Relaxed structures from a DFT study of Ni on Ca's site in CaF2 (Fm-3m)

They can include metastable forms and reference structures, such as a clean host or a free molecule. Learned potentials proposed many of the starting structures, and made any amorphous part.

A periodic cell (Ca19F40Ni, net moment 2 μB), relaxed in HSE06:
60
Lattice="-2.7192 5.4383 8.1575 8.1575 5.4383 2.7192 -8.1575 5.4383 -2.7192" pbc="T T T"
Ni -8.157 5.439 -2.717
F -6.879 6.718 -1.589
F -4.139 4.068 -1.353
F -4.122 6.795 -1.345
Ca -2.679 2.666 0.007
Ca -5.473 5.428 -0.04
Ca 0.001 5.439 0.001
Ca -2.734 8.145 0.042
F -1.362 6.684 1.333
F -6.793 6.792 1.288
F 1.142 9.594 1.276
F -1.352 3.968 1.367
F -4.063 4.062 1.357
F 1.377 4.056 1.366
F -4.102 6.775 1.383
F 1.388 6.821 1.354
F -4.158 9.513 1.356
F -1.535 9.326 1.531
Ca 0.004 2.674 2.687
Ca -2.729 5.415 2.724
Ca 2.722 5.43 2.719
Ca -5.46 8.16 2.723
Ca -0.033 8.152 2.714
Ca -2.715 10.837 2.735
F 6.884 6.552 4.001
F -1.381 6.787 4.003
F 1.376 9.512 4.041
F -1.364 4.066 4.103
F 1.327 4.066 4.066
F -4.094 6.805 4.12
F 1.379 6.802 4.073
F 4.122 6.791 4.082
F -6.841 9.524 4.076
F -4.097 9.515 4.086
F -1.353 12.25 4.058
F -4.043 12.251 4.093
F -1.338 9.528 4.153
F -9.605 9.771 4.163
Ca -0.002 5.48 5.424
Ca -2.684 8.165 5.445
Ca 2.742 8.156 5.436
Ca -5.439 10.885 5.44
Ca 0.011 10.902 5.435
Ca -2.723 13.643 5.473
F -1.175 6.999 6.62
F 1.444 6.802 6.803
F -4.105 9.492 6.805
F 1.385 9.541 6.777
F -1.355 9.636 6.825
F -4.095 12.257 6.793
F 1.345 12.253 6.801
F -1.366 12.352 6.793
F -3.854 6.719 6.887
F 4.076 9.525 6.868
Ca 0.017 8.172 8.117
Ca 2.756 10.887 8.199
Ca -0.037 13.65 8.153
F 1.402 9.522 9.506
F 1.424 12.249 9.512
F 4.157 9.594 9.74

A periodic cell (Ca19F40Ni, charge -1, net moment 1 μB), relaxed in HSE06:
60
Lattice="-2.7192 5.4383 8.1575 8.1575 5.4383 2.7192 -8.1575 5.4383 -2.7192" pbc="T T T"
F -6.771 6.846 -1.305
Ca -2.689 2.67 -0.002
Ca -5.413 5.439 0.014
Ca -0.014 5.439 0.005
Ca -2.689 8.208 -0.002
F -4.085 4.074 1.336
F -1.367 4.107 1.349
F -4.085 6.806 1.336
F -1.367 6.77 1.349
F 1.329 4.079 1.368
F 4.019 4.094 1.371
F -6.802 6.789 1.371
F 1.329 6.8 1.369
F 4.019 6.782 1.37
F -4.15 9.529 1.354
F 1.386 9.472 1.414
F -1.495 9.407 1.491
Ca -0.054 2.695 2.71
Ca -2.727 5.439 2.693
Ca 2.676 5.438 2.722
Ca -5.444 8.158 2.708
Ca -0.055 8.183 2.71
Ca -2.703 10.877 2.698
F -4.083 6.793 4.016
F -9.492 9.466 4.03
F -1.384 4.085 4.068
F 1.318 4.072 4.08
F -1.384 6.794 4.068
F 1.319 6.805 4.08
F 4.008 6.79 4.072
F -6.797 9.516 4.069
F -4.093 9.514 4.076
F -1.361 9.524 4.147
F 1.355 9.526 4.091
F -4.093 12.239 4.075
F -1.362 12.233 4.147
F 6.663 6.908 4.209
Ca -0.005 5.44 5.412
Ca 2.713 8.159 5.429
Ni -9.789 10.877 5.44
Ca -5.44 10.878 5.44
Ca -2.759 8.148 5.452
Ca -0.009 10.878 5.462
Ca -2.76 13.607 5.453
F -1.335 6.849 6.75
F -4.203 6.915 6.669
F 4.075 9.522 6.735
F 1.36 6.802 6.788
F -6.787 9.509 6.789
F -1.357 9.522 6.829
F 1.361 9.517 6.805
F -4.074 9.552 6.798
F -6.787 12.244 6.789
F -4.074 12.204 6.798
F -1.357 12.232 6.83
F 1.361 12.24 6.805
Ca 0.013 8.184 8.168
Ca 2.752 10.877 8.19
Ca 0.012 13.571 8.168
F 3.955 9.402 9.389

A periodic cell (Ca19F40Ni, charge -2), relaxed in HSE06:
60
Lattice="-2.7192 5.4383 8.1575 8.1575 5.4383 2.7192 -8.1575 5.4383 -2.7192" pbc="T T T"
F -6.056 7.621 -0.527
Ca -5.425 5.527 -0.054
Ca -2.727 2.665 -0.011
Ca -2.705 8.207 -0.035
F -4.122 4.081 1.323
F -1.417 4.099 1.289
F 1.227 4.266 1.312
F -4.06 6.804 1.345
F -1.381 6.762 1.342
F -4.172 9.538 1.337
F 4.03 4.113 1.353
F 3.979 6.773 1.38
F 1.306 6.922 1.358
F 1.296 9.624 1.369
F -6.889 6.675 1.54
F -1.538 9.382 1.492
Ca -0.017 2.705 2.712
Ca -2.745 5.421 2.667
Ca 2.632 5.423 2.696
Ca -5.474 8.12 2.667
Ca -0.067 8.195 2.697
Ca -2.71 10.87 2.677
F -9.333 9.199 3.774
F -1.412 4.089 3.955
F -4.096 6.761 4.002
F -4.063 9.475 4.044
F -4.117 12.213 4.032
F 1.283 4.076 4.107
F -1.401 6.792 4.094
F 1.287 6.778 4.061
F 3.996 6.785 4.058
F -6.72 9.501 4.058
F -1.381 9.502 4.147
F 1.332 9.48 4.056
F -1.388 12.204 4.132
F 6.673 6.925 4.216
Ca 2.676 8.147 5.393
Ca -5.436 10.844 5.396
Ca -2.763 13.581 5.399
Ca -0.04 5.397 5.458
Ca -2.784 8.11 5.46
Ca -0.041 10.812 5.505
Ni -9.681 10.982 5.533
F -4.262 6.921 6.65
F 1.337 6.799 6.746
F 4.044 9.497 6.711
F -6.589 12.202 6.738
F -1.426 6.755 6.835
F -1.383 9.404 6.831
F -6.8 9.482 6.79
F -4.092 9.547 6.763
F 1.346 9.486 6.806
F -1.354 12.102 6.84
F -4.022 12.205 6.753
F 1.354 12.227 6.862
Ca -2.77 10.891 8.126
Ca -0.017 13.619 8.139
Ca 2.724 10.867 8.185
Ca -0.002 8.091 8.256
F 3.964 9.393 9.36

A periodic cell (Ca19F40Ni, charge -3, net moment 1 μB), relaxed in HSE06:
60
Lattice="-2.7192 5.4383 8.1575 8.1575 5.4383 2.7192 -8.1575 5.4383 -2.7192" pbc="T T T"
Ni -7.457 5.788 -1.983
F -5.646 7.934 -0.173
Ca -2.781 8.197 -0.056
Ca -2.764 2.684 -0.04
Ca -5.452 5.566 -0.031
F -1.444 4.164 1.232
F -4.147 4.046 1.31
F 1.191 4.148 1.281
F 1.307 6.749 1.34
F -1.376 6.802 1.257
F -4 6.737 1.385
F 3.986 6.783 1.365
F 1.438 9.337 1.435
F -1.514 9.413 1.431
F -4.116 9.55 1.362
F -6.867 6.666 1.546
Ca -5.457 8.119 2.601
Ca 0.094 2.58 2.661
Ca 2.624 5.328 2.681
Ca -2.723 5.373 2.652
Ca -0.056 8.164 2.662
Ca -2.7 10.866 2.688
F -1.433 6.735 3.927
F -9.413 9.389 3.924
F -1.393 4.026 3.976
F 3.898 6.742 4.025
F -4.111 6.759 4.007
F 1.255 6.774 4.036
F -4.073 9.473 4.018
F -4.064 12.22 4.023
F 1.261 4.103 4.135
F -6.746 9.45 4.055
F -1.384 9.465 4.112
F 1.314 9.467 4.099
F -1.362 12.158 4.175
F 6.427 7.081 4.331
Ca -0.058 5.421 5.437
Ca -2.757 8.1 5.426
Ca 2.664 8.117 5.391
Ca -5.411 10.824 5.365
Ca -2.716 13.604 5.423
Ca -0.039 10.791 5.494
F -1.145 7.03 6.47
F 1.432 6.711 6.744
F -4.233 6.891 6.663
F -4.092 9.517 6.723
F 4.056 9.494 6.706
F -6.625 12.162 6.688
F -4.028 12.186 6.712
F 1.336 9.444 6.798
F -6.777 9.511 6.759
F -1.418 9.552 6.815
F -1.353 12.208 6.825
F 1.349 12.191 6.847
Ca -2.776 10.887 8.102
Ca -0.018 13.598 8.14
Ca 2.731 10.86 8.155
Ca -0.099 8.041 8.281
F 3.94 9.365 9.35
F 1.328 9.594 9.444

A periodic cell (Ca19F40Ni, charge -4), relaxed in HSE06:
60
Lattice="-2.7192 5.4383 8.1575 8.1575 5.4383 2.7192 -8.1575 5.4383 -2.7192" pbc="T T T"
Ni -7.407 6.167 -1.939
Ca -5.549 5.565 -0.13
F -5.572 8.001 -0.101
Ca -2.823 8.188 -0.054
Ca -2.763 2.69 -0.047
F -1.467 4.183 1.201
F -1.385 6.805 1.237
F -4.163 4.015 1.301
F 1.197 4.175 1.312
F 1.282 6.705 1.317
F -4 6.714 1.379
F 3.977 6.796 1.369
F -1.527 9.392 1.425
F -4.103 9.567 1.386
F -6.869 6.676 1.565
F 1.622 9.163 1.623
Ca 0.114 2.55 2.619
Ca -2.739 5.36 2.629
Ca -5.453 8.11 2.562
Ca 2.612 5.325 2.683
Ca -0.053 8.172 2.653
Ca -2.68 10.855 2.697
F -1.453 6.725 3.905
F -9.416 9.374 3.916
F -1.414 4.025 3.973
F 3.872 6.727 4.019
F -4.12 6.752 3.998
F 1.236 6.772 4.016
F -6.742 9.427 4.042
F -4.072 9.464 4.016
F -4.053 12.222 4.014
F 1.261 4.114 4.146
F -1.403 9.452 4.116
F 1.263 9.458 4.176
F -1.373 12.135 4.204
F 6.354 7.125 4.385
Ca -0.059 5.405 5.431
Ca -2.759 8.087 5.433
Ca 2.655 8.114 5.378
Ca -5.406 10.825 5.353
Ca -2.713 13.594 5.416
Ca -0.034 10.789 5.509
F -1.106 7.046 6.417
F -4.256 6.874 6.643
F 1.463 6.67 6.696
F -6.701 9.52 6.722
F -4.066 9.505 6.704
F 4.052 9.492 6.701
F -6.601 12.195 6.661
F -4.015 12.166 6.696
F 1.35 9.434 6.821
F -1.415 9.559 6.815
F -1.353 12.214 6.831
F 1.346 12.177 6.857
Ca 2.716 10.844 8.147
Ca -2.773 10.875 8.101
Ca -0.016 13.611 8.149
Ca -0.154 8.027 8.309
F 3.927 9.339 9.34
F 1.334 9.627 9.463

A periodic cell (Ca19F40Ni, charge +4), relaxed in HSE06:
60
Lattice="-2.7192 5.4383 8.1575 8.1575 5.4383 2.7192 -8.1575 5.4383 -2.7192" pbc="T T T"
F -7.754 5.974 -1.387
F -4.348 4.075 -1.289
F -4.306 6.876 -1.268
Ca 0.007 5.394 0.042
Ni -0.502 10.578 0.031
Ca -2.839 2.799 0.066
Ca -2.77 7.998 0.11
Ca -5.375 5.448 0.179
F -0.673 9.196 1.098
F -6.79 6.805 1.271
F 1.44 3.972 1.367
F 1.445 6.839 1.388
F -3.93 9.447 1.429
F -1.353 3.862 1.461
F -4.059 4.11 1.468
F -4.052 6.736 1.5
F -1.341 6.672 1.489
Ca 2.877 5.443 2.742
Ca 0.053 2.78 2.827
Ca -5.41 8.124 2.752
Ca -2.678 5.38 2.872
Ca 0.021 7.949 2.882
Ca -2.899 10.89 2.854
F 6.215 5.841 3.454
F -1.435 9.484 3.936
F 1.343 9.47 3.919
F -1.404 12.245 3.917
F 1.523 4.046 4.048
F 1.474 6.739 4.102
F -6.931 9.479 4.123
F -4.235 9.575 4.142
F -4.035 6.855 4.218
F 4.105 6.853 4.154
F -4.15 12.236 4.181
F -1.251 4.023 4.327
F -1.307 6.757 4.261
Ca 0.278 5.345 5.344
Ca -0.021 10.89 5.321
Ca -2.8 8.355 5.369
Ca -2.753 13.495 5.44
Ca 2.747 8.169 5.472
Ca -5.583 10.897 5.522
F -1.125 6.893 6.393
F 1.448 9.64 6.679
F 1.361 12.224 6.74
F 1.349 6.859 6.842
F -1.338 9.517 6.759
F -1.364 12.29 6.756
F -4.184 9.431 6.853
F 4.13 9.505 6.945
F -4.151 12.221 6.875
F -3.417 6.496 7.034
F -1.764 15.253 7.464
F -1.127 6.741 7.784
Ca 2.752 10.935 8.08
Ca 0.07 13.458 8.135
Ca 0.292 8.5 8.158
F 1.554 12.282 9.484
F 1.54 9.598 9.554
F 4.041 9.619 9.713

A periodic cell (Ca19F40Ni, charge +3, net moment 3 μB), relaxed in HSE06:
60
Lattice="-2.7192 5.4383 8.1575 8.1575 5.4383 2.7192 -8.1575 5.4383 -2.7192" pbc="T T T"
F -4.293 4.049 -1.311
F -4.228 6.846 -1.304
F -7.193 5.937 -1.231
Ca 0.003 5.398 0.044
Ca -2.757 2.719 0.058
Ca -5.329 5.443 0.15
Ca -2.731 8.08 0.061
Ni -0.373 10.741 0.069
F 1.411 3.932 1.35
F -6.773 6.79 1.318
F -1.105 9.511 1.294
F -4.036 4.066 1.443
F 1.409 6.864 1.376
F -3.958 9.486 1.374
F -1.337 3.985 1.465
F -1.336 6.745 1.477
F -4.021 6.755 1.453
Ca 2.826 5.417 2.699
Ca -5.406 8.116 2.721
Ca -0.003 2.672 2.766
Ca -2.691 5.367 2.83
Ca -0.006 8.049 2.807
Ca -2.794 10.891 2.772
F 6.771 6.573 3.927
F 1.367 9.47 3.901
F 1.481 4.018 4.011
F -1.421 9.476 4.016
F -1.394 12.225 4.026
F 1.427 6.747 4.057
F 4.096 6.79 4.102
F -6.897 9.452 4.082
F -4.2 9.571 4.093
F -4.13 12.228 4.146
F -4.035 6.833 4.164
F -1.306 6.768 4.212
F -1.274 4.024 4.32
Ca 0.274 5.332 5.329
Ca 2.752 8.135 5.442
Ca -2.853 8.341 5.396
Ca -0.008 10.866 5.365
Ca -5.561 10.888 5.488
Ca -2.764 13.519 5.49
F -1.327 6.751 6.204
F 1.419 9.559 6.698
F 1.306 6.803 6.803
F -4.192 9.477 6.839
F -1.368 9.47 6.778
F -1.356 12.236 6.773
F 1.385 12.193 6.759
F 4.121 9.487 6.895
F -4.138 12.21 6.864
F -3.804 6.584 6.968
F -1.72 14.996 7.648
F -1.407 6.596 7.855
Ca 0.192 8.352 8.121
Ca 2.775 10.888 8.122
Ca 0.071 13.463 8.127
F 1.466 9.542 9.497
F 1.496 12.236 9.496
F 4.085 9.604 9.69

A periodic cell (Ca19F40Ni, charge +3, net moment 1 μB), relaxed in HSE06:
60
Lattice="-2.7192 5.4383 8.1575 8.1575 5.4383 2.7192 -8.1575 5.4383 -2.7192" pbc="T T T"
F -4.268 4.067 -1.324
F -4.234 6.827 -1.324
Ca -2.799 2.789 0.029
Ca -0.012 5.445 0.022
Ca -5.423 5.445 0.075
Ca -2.78 8.068 0.129
F 1.186 1.226 0.729
F -6.845 6.781 1.208
F 0.758 9.774 1.184
F 1.423 6.899 1.347
F -4.232 9.514 1.335
F -1.374 3.858 1.402
F -4.076 4.104 1.398
F 1.398 4.073 1.416
F -1.36 6.567 1.387
F -4.123 6.753 1.457
F -1.734 9.095 1.729
Ca 2.774 5.476 2.721
Ca -5.464 8.163 2.721
Ca -2.815 10.745 2.724
Ca -0.02 2.748 2.767
Ca -2.739 5.409 2.801
Ca -0.096 8.074 2.767
F 7.01 6.186 3.79
F 1.366 9.478 3.94
F -1.466 12.221 3.897
F 1.331 4.033 4.044
F -1.41 6.743 4.105
F 1.415 6.76 4.08
F 4.201 6.821 4.078
F -6.901 9.534 4.075
F -4.151 9.508 4.117
F -4.27 12.186 4.078
F -1.387 3.996 4.207
F -4.098 6.829 4.217
F -1.343 9.547 4.181
F -9.575 10.222 4.344
Ca 0.055 5.365 5.272
Ca -2.811 13.439 5.32
Ca 2.722 8.191 5.366
Ca -2.685 8.274 5.374
Ca -0.017 10.896 5.375
Ca -5.501 10.816 5.516
F -0.467 7.273 6.385
F 1.374 9.561 6.733
F 1.331 12.235 6.741
F -1.377 12.422 6.723
F 1.328 6.843 6.81
F -4.158 9.434 6.814
F -4.151 12.276 6.803
F -3.242 6.623 6.947
F 4.055 9.486 6.925
F -1.39 9.633 6.86
F -3.754 15.18 7.389
Ca 2.691 10.899 8.059
Ca 0.044 13.542 8.123
Ni -2.642 5.468 8.151
Ca 0.094 8.402 8.244
F 1.57 9.56 9.518
F 1.548 12.276 9.464

A periodic cell (Ca19F40Ni, charge +4), relaxed in DD-RSH-CAM:
60
Lattice="-2.7192 5.4383 8.1575 8.1575 5.4383 2.7192 -8.1575 5.4383 -2.7192" pbc="T T T"
F -7.815 5.956 -1.443
F -4.331 4.079 -1.289
F -4.29 6.874 -1.262
Ca 0.004 5.399 0.039
Ni -0.536 10.561 0.046
Ca -2.85 2.812 0.071
Ca -2.774 8.003 0.108
Ca -5.349 5.444 0.204
F -0.711 9.219 1.102
F -6.784 6.809 1.265
F 1.439 3.976 1.365
F 1.453 6.842 1.383
F -3.944 9.446 1.426
F -1.351 3.86 1.468
F -4.06 4.108 1.476
F -4.047 6.747 1.506
F -1.345 6.664 1.474
Ca 2.878 5.446 2.744
Ca -5.407 8.13 2.751
Ca -2.907 10.885 2.838
Ca 0.054 2.801 2.851
Ca -2.679 5.384 2.873
Ca 0.009 7.954 2.865
F 6.196 5.796 3.435
F -1.437 9.492 3.947
F 1.342 9.475 3.92
F -1.407 12.242 3.914
F 1.522 4.059 4.055
F 1.472 6.753 4.088
F -6.939 9.49 4.112
F -4.223 9.566 4.139
F -1.305 6.754 4.231
F -4.038 6.855 4.227
F 4.087 6.863 4.151
F -4.149 12.231 4.162
F -1.247 4.023 4.334
Ca 0.279 5.371 5.318
Ca -0.012 10.895 5.316
Ca -2.787 8.345 5.358
Ca -2.758 13.475 5.419
Ca 2.744 8.173 5.472
Ca -5.571 10.897 5.502
F -1.1 6.894 6.458
F 1.446 9.636 6.692
F 1.375 12.222 6.736
F -1.356 12.294 6.75
F 1.353 6.864 6.837
F -4.174 9.424 6.845
F -1.329 9.511 6.76
F -4.155 12.222 6.863
F 4.133 9.506 6.95
F -3.351 6.444 7.084
F -1.829 15.276 7.522
F -1.073 6.716 7.767
Ca 2.751 10.929 8.079
Ca 0.097 13.441 8.132
Ca 0.291 8.497 8.167
F 1.52 9.606 9.545
F 1.564 12.285 9.484
F 4.019 9.639 9.749

A periodic cell (Ca19F40Ni, charge +3, net moment 5 μB), relaxed in DD-RSH-CAM:
60
Lattice="-2.7192 5.4383 8.1575 8.1575 5.4383 2.7192 -8.1575 5.4383 -2.7192" pbc="T T T"
F -4.273 4.037 -1.293
F -4.222 6.827 -1.275
F -7.162 5.427 -1.024
Ca 0 5.424 0.044
Ca -2.704 8.103 0.034
Ca -2.749 2.691 0.053
Ca -5.21 5.427 0.235
F 0.953 1.306 0.369
F -0.916 9.408 1.096
F -6.731 6.802 1.277
F -1.334 3.937 1.445
F 1.4 4.024 1.378
F 1.425 6.916 1.371
F -3.921 9.498 1.362
F -4 4.037 1.476
F -1.317 6.71 1.506
F -3.968 6.782 1.474
Ni 7.781 5.336 2.624
Ca 2.814 5.426 2.709
Ca -5.383 8.128 2.727
Ca 0.03 2.749 2.797
Ca -2.684 5.363 2.834
Ca -0.005 8.046 2.809
Ca -2.808 10.908 2.771
F 6.708 6.392 3.811
F 1.391 9.473 3.922
F -1.419 9.482 3.977
F -1.37 12.24 3.989
F 1.485 4.032 4.059
F 1.382 6.732 4.087
F -4.056 6.827 4.142
F 4.069 6.8 4.103
F -6.855 9.439 4.106
F -4.189 9.587 4.089
F -4.121 12.234 4.137
F -1.274 4.04 4.259
F -1.325 6.774 4.267
F -9.822 9.832 4.591
Ca 0.227 5.312 5.4
Ca -2.877 8.34 5.388
Ca -0.009 10.869 5.359
Ca 2.717 8.117 5.456
Ca -5.541 10.89 5.504
Ca -2.766 13.536 5.452
F -1.234 6.909 6.161
F 1.359 9.516 6.705
F 1.375 12.185 6.729
F -3.776 6.605 6.847
F 1.309 6.77 6.849
F -4.195 9.484 6.846
F -1.405 9.529 6.776
F -1.351 12.303 6.763
F 4.105 9.487 6.872
F -4.12 12.226 6.856
Ca 0.096 8.285 8.137
Ca 2.724 10.855 8.086
Ca 0.1 13.468 8.117
F 1.415 9.518 9.482
F 1.498 12.22 9.485
F 4.061 9.63 9.616

A periodic cell (Ca19F40Ni, charge +2), relaxed in DD-RSH-CAM:
60
Lattice="-2.7192 5.4383 8.1575 8.1575 5.4383 2.7192 -8.1575 5.4383 -2.7192" pbc="T T T"
Ni -8.155 5.439 -2.717
F -4.261 4.057 -1.297
F -4.239 6.796 -1.293
Ca -2.804 2.793 0.024
Ca 0.001 5.439 0.001
Ca -5.381 5.446 0.122
Ca -2.8 8.068 0.102
F 1.102 1.149 0.7
F 0.687 9.742 1.122
F -6.788 6.838 1.216
F -1.376 6.538 1.318
F 1.426 6.869 1.33
F -4.23 9.505 1.314
F -1.377 3.828 1.429
F 1.416 4.011 1.394
F -4.066 4.084 1.425
F -4.11 6.757 1.482
F -1.789 9.022 1.763
Ca 2.758 5.437 2.711
Ca -0.086 8.09 2.748
Ca -5.454 8.201 2.739
Ca -2.778 10.731 2.728
Ca -2.723 5.416 2.808
Ca 0.024 2.852 2.851
F 7.002 6.073 3.838
F 1.376 9.508 3.921
F -1.364 12.248 3.91
F -1.38 6.754 3.983
F 1.425 6.813 4.049
F 4.204 6.797 4.048
F -4.049 12.176 4.044
F 1.332 4.141 4.114
F -6.921 9.519 4.11
F -4.143 9.503 4.11
F -1.354 4.068 4.249
F -4.093 6.808 4.239
F -1.338 9.562 4.176
F -9.716 10.243 4.324
Ca -2.741 13.464 5.307
Ca 0.061 5.585 5.431
Ca 2.736 8.116 5.419
Ca -2.631 8.226 5.411
Ca -5.476 10.88 5.447
Ca 0.006 10.901 5.35
F -0.928 7.295 6.396
F 1.392 9.56 6.677
F 1.348 12.233 6.733
F -1.341 12.488 6.729
F 1.512 6.811 6.845
F -4.144 9.448 6.829
F -1.341 9.779 6.84
F -4.133 12.306 6.764
F 4.07 9.478 6.943
F -3.402 6.575 7.041
F -3.816 15.169 7.462
Ca 2.662 10.871 8.036
Ca 0.082 8.248 8.057
Ca 0.086 13.524 8.134
F 1.523 9.521 9.451
F 1.544 12.26 9.455

A periodic cell (Ca19F40Ni, charge +1, net moment 3 μB), relaxed in DD-RSH-CAM:
60
Lattice="-2.7192 5.4383 8.1575 8.1575 5.4383 2.7192 -8.1575 5.4383 -2.7192" pbc="T T T"
F -6.951 6.645 -1.518
F -4.129 4.069 -1.35
F -4.13 6.809 -1.35
Ni 0.001 0.001 0.001
Ca -2.705 2.709 0.013
Ca -5.439 5.441 -0.01
Ca 0.001 5.439 0.001
Ca -2.706 8.17 0.009
F -1.194 9.677 1.2
F 1.208 9.673 1.202
F -6.792 6.801 1.302
F -1.351 4.049 1.385
F 1.384 4.048 1.352
F -4.07 4.079 1.38
F -4.069 6.799 1.381
F -1.351 6.833 1.384
F 1.386 6.831 1.353
F -4.015 9.516 1.366
Ca 0.012 2.71 2.707
Ca -2.721 5.44 2.745
Ca 2.746 5.437 2.725
Ca -5.436 8.159 2.718
Ca 0.012 8.169 2.707
Ca -2.708 10.879 2.718
F 6.959 6.647 3.927
F -1.368 9.508 4.024
F 1.367 9.515 4.02
F -1.368 12.249 4.028
F -1.349 4.068 4.134
F 1.38 4.079 4.072
F -4.084 6.802 4.141
F -1.349 6.81 4.132
F 1.38 6.8 4.07
F 4.138 6.802 4.085
F -6.858 9.514 4.074
F -4.098 9.517 4.089
F -4.097 12.237 4.087
F -9.681 9.675 4.236
Ca -0.009 5.44 5.44
Ca 2.719 8.157 5.441
Ca -5.463 10.879 5.434
Ca 0.004 10.877 5.414
Ca -2.727 8.147 5.451
Ca -2.732 13.608 5.452
F 1.3 6.801 6.792
F -4.102 9.482 6.805
F -1.367 9.487 6.774
F 1.351 9.518 6.778
F 1.353 12.238 6.779
F -4.102 12.265 6.807
F -1.366 12.271 6.775
F 4.075 9.516 6.854
F -3.92 6.637 6.962
F -1.518 6.645 6.954
Ca -0.012 8.147 8.147
Ca -0.011 13.607 8.148
Ca 2.722 10.873 8.168
F 1.41 9.507 9.508
F 1.415 12.247 9.509
F 4.229 9.666 9.672

A periodic cell (Ca19F40Ni, net moment 2 μB), relaxed in DD-RSH-CAM:
60
Lattice="-2.7192 5.4383 8.1575 8.1575 5.4383 2.7192 -8.1575 5.4383 -2.7192" pbc="T T T"
Ni -8.157 5.439 -2.716
F -6.88 6.717 -1.589
F -4.142 4.069 -1.355
F -4.12 6.794 -1.345
Ca -2.68 2.667 0.008
Ca -5.472 5.429 -0.038
Ca 0.001 5.439 0.001
Ca -2.732 8.148 0.041
F -1.362 6.686 1.333
F -6.794 6.792 1.288
F 1.142 9.595 1.276
F -1.352 3.967 1.367
F -4.062 4.062 1.362
F 1.376 4.056 1.367
F -4.099 6.778 1.383
F 1.389 6.821 1.354
F -4.157 9.513 1.356
F -1.533 9.328 1.53
Ca 0.004 2.676 2.689
Ca -2.727 5.418 2.724
Ca 2.721 5.429 2.721
Ca -5.458 8.161 2.723
Ca -0.033 8.154 2.713
Ca -2.713 10.838 2.732
F 6.886 6.551 3.999
F -1.378 6.789 4.004
F 1.376 9.513 4.041
F -1.367 4.068 4.104
F 1.328 4.067 4.068
F -4.094 6.804 4.121
F 1.377 6.801 4.074
F 4.121 6.791 4.081
F -6.84 9.524 4.078
F -4.095 9.516 4.085
F -4.044 12.25 4.091
F -1.35 12.248 4.057
F -1.34 9.526 4.152
F -9.606 9.773 4.165
Ca -0.004 5.479 5.427
Ca -2.684 8.162 5.446
Ca 2.741 8.155 5.436
Ca -5.438 10.886 5.438
Ca 0.009 10.899 5.434
Ca -2.723 13.641 5.47
F -1.176 6.998 6.62
F 1.442 6.802 6.803
F -4.105 9.492 6.805
F 1.382 9.538 6.778
F -1.356 9.635 6.825
F -4.094 12.256 6.792
F 1.344 12.253 6.796
F -1.367 12.354 6.793
F -3.853 6.718 6.888
F 4.077 9.525 6.868
Ca 0.015 8.169 8.118
Ca 2.755 10.885 8.197
Ca -0.036 13.649 8.152
F 1.4 9.523 9.505
F 1.427 12.247 9.514
F 4.158 9.595 9.74

A periodic cell (Ca19F40Ni, charge -1, net moment 1 μB), relaxed in DD-RSH-CAM:
60
Lattice="-2.7192 5.4383 8.1575 8.1575 5.4383 2.7192 -8.1575 5.4383 -2.7192" pbc="T T T"
F -6.762 6.849 -1.304
Ca -2.699 2.675 -0.003
Ca -5.424 5.439 0.014
Ca -0.008 5.439 0.003
Ca -2.699 8.202 -0.004
F -4.083 4.079 1.331
F -1.365 4.111 1.345
F -4.083 6.801 1.332
F -1.365 6.767 1.345
F 1.328 4.081 1.372
F 4.014 4.094 1.368
F -6.801 6.793 1.375
F 1.328 6.799 1.371
F 4.014 6.782 1.367
F -4.158 9.526 1.353
F 1.395 9.469 1.415
F -1.514 9.389 1.508
Ca -0.05 2.696 2.713
Ca -2.722 5.439 2.698
Ca 2.682 5.44 2.722
Ca -5.442 8.158 2.711
Ca -0.049 8.182 2.714
Ca -2.715 10.878 2.699
F -4.078 6.793 4.009
F -9.48 9.466 4.03
F -1.378 4.085 4.066
F 1.317 4.076 4.08
F -1.378 6.794 4.066
F 1.317 6.801 4.081
F 4 6.792 4.072
F -6.789 9.515 4.07
F -4.088 9.517 4.078
F -1.361 9.527 4.149
F 1.357 9.523 4.094
F -4.088 12.238 4.078
F -1.361 12.229 4.149
F 6.644 6.926 4.227
Ca -0.003 5.438 5.42
Ca 2.716 8.159 5.429
Ni -9.817 10.878 5.44
Ca -5.442 10.877 5.442
Ca -2.752 13.607 5.45
Ca -2.752 8.148 5.45
Ca -0.006 10.877 5.457
F -1.323 6.85 6.749
F -4.22 6.932 6.652
F 4.079 9.522 6.729
F 1.369 6.803 6.789
F -6.784 9.512 6.793
F -1.353 9.524 6.829
F 1.361 9.517 6.807
F -4.068 9.556 6.801
F -6.784 12.241 6.793
F -4.069 12.2 6.8
F -1.353 12.23 6.829
F 1.361 12.238 6.806
Ca 0.013 8.18 8.168
Ca 2.749 10.878 8.181
Ca 0.013 13.574 8.167
F 3.937 9.385 9.371
